Crystal record: CuInNCl (P3m1)

This crystal was built from CuAlNCl (P3m1; itself made from BeO by substitution) by replacing Al by In.

The geometry is from PBE (ABINIT, 37 Ha cutoff) under symmetry constraints. Single-point runs followed with the hybrid HSEsol (VASP). Values from the machine-learned potential PET-OMat-S and LAK (VASP) follow a separate relaxation.

Computing times, on virtual CPUs of a shared server
Method | k-points | One run
PBE (ABINIT) | 10×10×5 | 3.1 min on 8 CPUs
LAK (VASP) | 10×10×5 | not given
HSEsol (VASP) | 6×6×3 | not given
PET-OMat-S | n/a | under 1 s on 1 CPU
One run is the wall time to compute the 4-atom cell from scratch, at fixed geometry with those k-points, plus any analysis of its bands, orbitals and charges, which differs between methods.

A machine-learned potential finds that this structure, once disturbed, distorts and gains at least 13 meV per atom.

The crystal is trigonal (P3m1). Its primitive cell in extended XYZ format, in Å:
4
Lattice="3.6412 0 0 -1.8206 3.1534 0 0 0 6.3939" pbc="T T T"
N 1.821 1.051 5.597
In 0 2.102 6.012
Cl 0 2.102 2.343
Cu 1.821 1.051 3.664

In has 1 Cl at 2.72 and 3 N at 2.14 Å; Cu has 3 Cl at 2.48 and 1 N at 1.93 Å.

At 0 K, PBE in the program VASP finds it unstable, with imaginary vibration at the zone centre (down to 32i cm⁻¹), though local-orbital PBEsol in the program SIESTA finds no imaginary vibration at the zone centre.

Property | PBE | HSEsol | PET-OMat-S | LAK
Band gap (eV) | 0.27 | 1.22 | n/a | 0.62
Formation energy (eV/atom) | −0.123 | n/a | −0.218 | −0.432
Volume per atom (Å³) | 18.35 | n/a | 18.28 | 18.54
Highest TO phonon at Γ (cm⁻¹) | n/a | n/a | 499 | n/a

The PBE gap is so narrow that the bands may be crossed or inverted. G0W0@LDA in the program ABINIT has no result, as it failed a test of convergence.